KAu2Br3 (Cmcm)

KAu2Br3 was derived from CsAu2I3 (Cmcm; itself made from CsCu2Cl3 by substitution) by replacing I by Br, then replacing Cs by K.

The geometry is from PBE (Quantum ESPRESSO, 40 Ry cutoff) under symmetry constraints. Single-point runs followed with the hybrid HSE06@PBE (GPAW). Values from the machine-learned potential PET-OMAD-S follow a separate relaxation.

Computing times, on virtual CPUs of a shared server
Method | k-points | One run
PBE (Quantum ESPRESSO) | 3×3×5 | 2.9 min on 4 CPUs
HSE06@PBE (GPAW) | 2×2×3 | not given
PET-OMAD-S | n/a | under 1 s on 1 CPU
One run is the wall time to compute the 12-atom cell from scratch, at fixed geometry with those k-points, plus any analysis of its bands, orbitals and charges, which differs between methods.

An atom moved by 2.4 Å as the cell relaxed, so its bonds may not be those that it was built with. A machine-learned potential finds that this structure, once disturbed, distorts and gains at least 8 meV per atom. The formation energy's elemental references include the Br2 molecule. In PBE, the valence edge lies off the points of symmetry and was only roughly located, which at times puts the hole mass 10% or more off.

The crystal is orthorhombic, Cmcm (No. 63), with a = 11.303 Å, b = 14.252 Å, c = 6.186 Å. Its sites are Br 4c (0, 0.1190, 1/4), 8g (0.1837, 0.3660, 1/4); K 4c (0, 0.1071, 3/4); Au 8e (0.3134, 0, 0). K has 5 Br at 3.10 to 3.60 Å.

Property | Method and value
Band gap (eV) | PBE gives 2.43, HSE06@PBE gives 3.49
Formation energy (eV/atom) | PBE gives −0.654, PET-OMAD-S gives −0.581
Volume per atom (Å³) | PBE gives 41.52, PET-OMAD-S gives 34.05
Harmonic-mean electron mass (m_e) | PBE gives 0.890
Harmonic-mean hole mass (m_e) | PBE gives 0.89

In PBE the gap is nearly direct; the valence edge is mainly Au d and Br p. Local-orbital LDA in the program SIESTA has no result, as it relaxes the parent to another structure.

At 0 K, PET-OMAD-S finds it unstable, with imaginary vibration at the zone centre (down to 38i cm⁻¹).